Relaxed structures: GeSi3H

The hydrogen that caps both faces of a (010) film of GeSi3 was replaced by F, Cl or Br. The film has 20 atoms in its cell. They relaxed, at the in-plane lattice that an earlier step gave it.

A sheet of GeSi3H, relaxed in PBEsol (GPAW):
20
Lattice="3.8688 0 0 0 6.6851 0 0 0 26.4599" pbc="T T F"
H 0 2.194 6.485
H 1.934 5.602 6.589
Ge 0 2.22 8.047
Si 1.934 5.577 8.098
Si 0 4.471 8.838
Si 1.934 1.101 8.867
Si 1.934 1.15 11.23
Si 0 4.425 11.2
Si 0 2.232 12.04
Ge 1.934 5.568 12.006
Si 0 2.232 14.42
Ge 1.934 5.568 14.454
Si 1.934 1.15 15.23
Si 0 4.425 15.26
Si 1.934 1.101 17.593
Si 0 4.471 17.622
Ge 0 2.22 18.413
Si 1.934 5.577 18.362
H 1.934 5.602 19.871
H 0 2.194 19.975

A sheet of GeSi3H, with F for the outermost H, relaxed in PBEsol (GPAW):
20
Lattice="3.8688 0 0 0 6.6851 0 0 0 26.7136" pbc="T T F"
F 0 2.196 6.466
F 1.934 5.594 6.577
Ge 0 2.228 8.231
Si 1.934 5.574 8.197
Si 1.934 1.081 8.995
Si 0 4.496 8.958
Si 0 4.428 11.322
Si 1.934 1.145 11.362
Ge 1.934 5.564 12.134
Si 0 2.235 12.165
Si 0 2.235 14.549
Ge 1.934 5.564 14.58
Si 1.934 1.145 15.352
Si 0 4.428 15.392
Si 1.934 1.081 17.718
Si 0 4.496 17.756
Ge 0 2.228 18.483
Si 1.934 5.574 18.516
F 1.934 5.594 20.136
F 0 2.196 20.247

A sheet of GeSi3H, with Cl for the outermost H, relaxed in PBEsol (GPAW):
20
Lattice="3.8688 0 0 0 6.6851 0 0 0 27.6135" pbc="T T F"
Cl 0 2.214 6.472
Cl 1.934 5.58 6.585
Ge 0 2.229 8.642
Si 1.934 5.571 8.646
Si 1.934 1.086 9.434
Si 0 4.488 9.417
Si 1.934 1.147 11.803
Si 0 4.426 11.779
Si 0 2.231 12.615
Ge 1.934 5.568 12.583
Si 0 2.231 14.999
Ge 1.934 5.568 15.03
Si 1.934 1.147 15.81
Si 0 4.426 15.834
Si 1.934 1.086 18.179
Si 0 4.488 18.197
Ge 0 2.229 18.971
Si 1.934 5.571 18.968
Cl 1.934 5.58 21.029
Cl 0 2.214 21.142

A sheet of GeSi3H, with Br for the outermost H, relaxed in PBEsol (GPAW):
20
Lattice="3.8688 0 0 0 6.6851 0 0 0 27.9735" pbc="T T F"
Br 0 2.222 6.489
Br 1.934 5.573 6.61
Ge 0 2.229 8.812
Si 1.934 5.57 8.834
Si 1.934 1.089 9.61
Si 0 4.485 9.599
Si 1.934 1.149 11.98
Si 0 4.425 11.962
Si 0 2.23 12.795
Ge 1.934 5.569 12.762
Si 0 2.23 15.178
Ge 1.934 5.569 15.211
Si 1.934 1.149 15.993
Si 0 4.425 16.012
Si 1.934 1.089 18.363
Si 0 4.485 18.374
Si 1.934 5.57 19.14
Ge 0 2.229 19.161
Br 1.934 5.573 21.364
Br 0 2.222 21.484
